Relaxed structures: CoPtNi

Films of CoPtNi with (010) faces were cut to different thicknesses. Each has the bulk's composition, and bare surfaces. Indices refer to the conventional cell of the ordered crystal (Imm2). The in-plane lattice was held at the bulk's, and all atoms relaxed.

The (010) surface of CoPtNi (Imm2), 3.6 Å film, spin-polarized, relaxed in PBEsol (Quantum ESPRESSO):
6
Lattice="7.7604 0 0 0 2.6209 0 0 0 14.7895" pbc="T T F"
Pt 1.281 1.31 6.526
Ni 3.851 1.31 6.593
Co 6.509 1.31 6.622
Co 2.629 0 8.168
Ni 7.731 0 8.197
Pt 5.161 0 8.264

The (010) surface of CoPtNi (Imm2), 5.4 Å film, spin-polarized, relaxed in PBEsol (Quantum ESPRESSO):
9
Lattice="7.7604 0 0 0 2.6209 0 0 0 16.5791" pbc="T T F"
Pt 1.285 1.31 6.493
Ni 3.818 1.31 6.603
Co 6.537 1.31 6.595
Co 2.597 0 8.29
Pt 5.181 0 8.29
Ni 7.744 0 8.29
Ni 3.818 1.31 9.976
Co 6.537 1.31 9.984
Pt 1.285 1.31 10.086

The (010) surface of CoPtNi (Imm2), 7.2 Å film, spin-polarized, relaxed in PBEsol (Quantum ESPRESSO):
12
Lattice="7.7604 0 0 0 2.6209 0 0 0 18.3686" pbc="T T F"
Pt 1.286 1.31 6.526
Ni 3.812 1.31 6.585
Co 6.547 1.31 6.584
Pt 5.18 0 8.24
Co 2.608 0 8.275
Ni 7.728 0 8.293
Pt 1.3 1.31 10.129
Ni 3.848 1.31 10.075
Co 6.488 1.31 10.094
Co 2.667 0 11.784
Pt 5.166 0 11.843
Ni 7.692 0 11.783

The (010) surface of CoPtNi (Imm2), 8.9 Å film, spin-polarized, relaxed in PBEsol (Quantum ESPRESSO):
15
Lattice="7.7604 0 0 0 2.6209 0 0 0 20.1582" pbc="T T F"
Pt 1.287 1.31 6.513
Ni 3.827 1.31 6.587
Co 6.53 1.31 6.59
Co 2.614 0 8.269
Pt 5.177 0 8.27
Ni 7.727 0 8.278
Pt 1.299 1.31 10.079
Ni 3.835 1.31 10.079
Co 6.505 1.31 10.079
Co 2.614 0 11.889
Pt 5.177 0 11.888
Ni 7.727 0 11.88
Pt 1.287 1.31 13.645
Ni 3.827 1.31 13.571
Co 6.53 1.31 13.568
